Relaxed structures: SnSi5C2Ge4

One point defect at a time was put into SnSi5C2Ge4: Sn-on-Si antisite (site 5 of 5); Ge vacancy (site 2 of 4); Sn-on-Ge antisite (site 2 of 4). The perfect cell has 24 atoms. Its lattice was held, and the atoms relaxed.

SnSi5C2Ge4 (P1), relaxed in PBEsol:
24
Lattice="-0.0108 3.4945 -5.8764 0.0216 3.4943 5.8763 10.2825 -1.7313 0.0246" pbc="T T T"
Ge 5.989 1.765 -2.971
Ge 2.426 3.489 -3.031
C 8.745 3.507 -2.882
Sn 0.602 1.745 -2.291
Si 4.643 3.514 -2.304
Sn 0.607 5.239 -2.291
Si 8.134 1.76 -1.995
Ge 4.761 0.014 -0.004
Ge 4.766 3.508 -0.004
C 8.116 1.759 0.057
C 8.121 5.254 0.057
Ge 0.85 1.744 0.257
Ge 0.855 5.238 0.257
Si 2.397 -0.006 0.541
Si 2.402 3.489 0.541
Si 6.254 1.759 0.584
Si 6.259 5.254 0.584
Si 8.791 0.012 0.963
Si 8.796 3.506 0.963
Ge 2.442 3.489 2.845
Ge 6.005 1.765 2.906
C 8.761 3.507 2.994
Si 4.66 3.514 3.572
Si 8.15 1.76 3.882

A neutral Sn-on-Si antisite (site 5 of 5) in SnSi5C2Ge4 (P1), 24-atom cell, relaxed in PBEsol (doubtful: the cells may differ in a second way, such as a distortion that only some of them made, so their differences needn't come from the stated change):
24
Lattice="-0.0108 3.4945 -5.8764 0.0216 3.4943 5.8763 10.2825 -1.7313 0.0246" pbc="T T T"
Ge 2.35 3.506 -3.313
Ge 5.994 1.838 -2.995
C 8.738 3.498 -2.885
Sn 0.567 1.803 -2.379
Si 4.535 3.545 -2.419
Sn 0.582 5.145 -2.293
Si 8.121 1.769 -1.992
Ge 4.898 3.526 -0.131
C 8.122 1.757 0.047
C 8.125 5.253 0.046
Ge 4.814 0.035 0.062
Si 2.366 -0.031 0.204
Ge 0.74 1.702 0.189
Ge 0.734 5.243 0.274
Si 6.286 1.767 0.563
Si 6.288 5.278 0.565
Sn 2.514 3.456 0.892
Si 8.769 0.005 0.967
Si 8.74 3.505 0.969
Ge 6.035 1.734 2.882
C 8.698 3.511 2.987
Ge 2.516 3.464 3.479
Si 4.842 3.528 3.629
Si 8.162 1.747 3.883

A neutral Sn-on-Si antisite (site 5 of 5) in SnSi5C2Ge4 (P1), 24-atom cell, relaxed in r2SCAN:
24
Lattice="-0.0144 3.6364 -6.0225 0.0125 3.6416 6.0255 9.918 -1.8209 0.0205" pbc="T T T"
Ge 5.695 1.798 -3.082
Ge 2.267 3.643 -3.097
C 8.437 3.633 -2.958
Si 4.491 3.639 -2.416
Sn 0.63 1.839 -2.345
Sn 0.626 5.447 -2.346
Si 7.813 1.808 -2.054
Ge 4.808 3.629 -0.139
Ge 4.613 -0.002 0.003
C 7.829 1.783 0.064
C 7.798 5.489 0.076
Ge 0.798 1.73 0.171
Ge 0.786 5.551 0.17
Si 2.285 -0.001 0.629
Si 5.998 1.793 0.603
Sn 2.379 3.641 0.613
Si 5.971 5.473 0.611
Si 8.491 -0.015 0.988
Si 8.482 3.655 1.004
Ge 5.716 1.837 2.935
Ge 2.299 3.647 3.1
C 8.452 3.644 3.067
Si 4.512 3.635 3.728
Si 7.826 1.829 3.972

A neutral Ge vacancy (site 2 of 4) in SnSi5C2Ge4 (P1), 24-atom cell, relaxed in PBEsol:
23
Lattice="-0.0108 3.4945 -5.8764 0.0216 3.4943 5.8763 10.2825 -1.7313 0.0246" pbc="T T T"
Ge 5.826 1.747 -3.113
Ge 2.224 3.485 -3.132
C 8.658 3.501 -3.013
Sn 0.612 1.473 -2.526
Si 4.443 3.507 -2.359
Si 8.055 1.748 -2.154
Si 4.642 0.015 -0.368
C 8.026 1.744 -0.086
C 8.021 5.267 -0.094
Ge 4.606 3.51 -0.047
Ge 0.902 1.848 0.097
Ge 0.901 5.122 0.089
Si 2.405 -0.01 0.448
Si 6.132 1.709 0.398
Si 6.135 5.31 0.404
Si 8.756 0 0.823
Si 8.759 3.516 0.823
Si 2.4 3.489 1.196
Ge 5.807 1.787 2.754
C 8.695 3.508 2.86
Ge 4.123 3.532 3.171
Sn 0.617 2.003 3.346
Si 8.018 1.772 3.717

A neutral Ge vacancy (site 2 of 4) in SnSi5C2Ge4 (P1), 24-atom cell, relaxed in r2SCAN:
23
Lattice="-0.0144 3.6364 -6.0225 0.0125 3.6416 6.0255 9.918 -1.8209 0.0205" pbc="T T T"
Ge 5.542 1.832 -3.257
Ge 2.08 3.627 -3.172
C 8.355 3.633 -3.072
Sn 0.628 1.529 -2.469
Si 4.293 3.633 -2.448
Si 7.731 1.795 -2.212
Si 4.429 0.001 -0.419
C 7.718 1.779 -0.083
Ge 4.534 3.646 -0.148
C 7.72 5.501 -0.095
Ge 0.922 5.378 0.149
Ge 0.941 1.892 0.164
Si 5.836 1.745 0.384
Si 5.841 5.54 0.392
Si 2.268 -0.01 0.556
Si 8.482 -0.002 0.857
Si 8.472 3.638 0.878
Si 2.401 3.642 1.051
Ge 5.517 1.812 2.756
C 8.383 3.636 2.96
Ge 4.015 3.655 3.182
Sn 0.626 2.092 3.539
Si 7.682 1.85 3.806

A neutral Sn-on-Ge antisite (site 2 of 4) in SnSi5C2Ge4 (P1), 24-atom cell, relaxed in PBEsol (doubtful: the cells may differ in a second way, such as a distortion that only some of them made, so their differences needn't come from the stated change):
24
Lattice="-0.0108 3.4945 -5.8764 0.0216 3.4943 5.8763 10.2825 -1.7313 0.0246" pbc="T T T"
Si 2.181 3.483 -4.935
Ge 6.054 1.718 -2.948
C 8.72 3.517 -2.876
Ge 2.452 3.5 -2.61
Sn 0.62 1.598 -2.291
Si 4.783 3.522 -2.329
Sn 0.582 5.366 -2.284
Si 8.192 1.745 -1.981
Sn 4.575 0.023 -0.002
Ge 4.833 3.517 -0.008
C 8.17 1.752 0.059
Si 2.365 3.462 0.093
C 8.166 5.264 0.063
Ge 0.79 1.722 0.276
Ge 0.818 5.227 0.28
Si 6.342 1.804 0.607
Si 6.344 5.225 0.614
Si 8.795 0.017 0.982
Si 8.814 3.496 0.983
Ge 2.389 3.461 2.443
Ge 6.041 1.843 2.923
C 8.791 3.495 3.007
Si 4.536 3.54 3.387
Si 8.169 1.778 3.902

A neutral Sn-on-Ge antisite (site 2 of 4) in SnSi5C2Ge4 (P1), 24-atom cell, relaxed in r2SCAN:
24
Lattice="-0.0144 3.6364 -6.0225 0.0125 3.6416 6.0255 9.918 -1.8209 0.0205" pbc="T T T"
Si 2.116 3.638 -5.281
Ge 5.72 1.81 -3.069
Ge 2.271 3.649 -2.997
C 8.459 3.641 -2.953
Si 4.501 3.636 -2.35
Sn 0.662 1.804 -2.335
Sn 0.653 5.488 -2.332
Si 7.839 1.812 -2.049
Sn 4.523 -0.008 -0.031
Ge 4.652 3.642 -0.041
C 7.84 1.83 0.075
C 7.862 5.439 0.068
Ge 0.853 1.844 0.185
Ge 0.864 5.431 0.188
Si 6.015 1.87 0.633
Si 2.306 3.636 0.555
Si 6.037 5.403 0.634
Si 8.524 0.02 0.997
Si 8.535 3.614 0.991
Ge 2.248 3.647 2.84
Ge 5.732 1.827 2.957
C 8.484 3.629 3.071
Si 4.441 3.639 3.543
Si 7.85 1.821 3.977
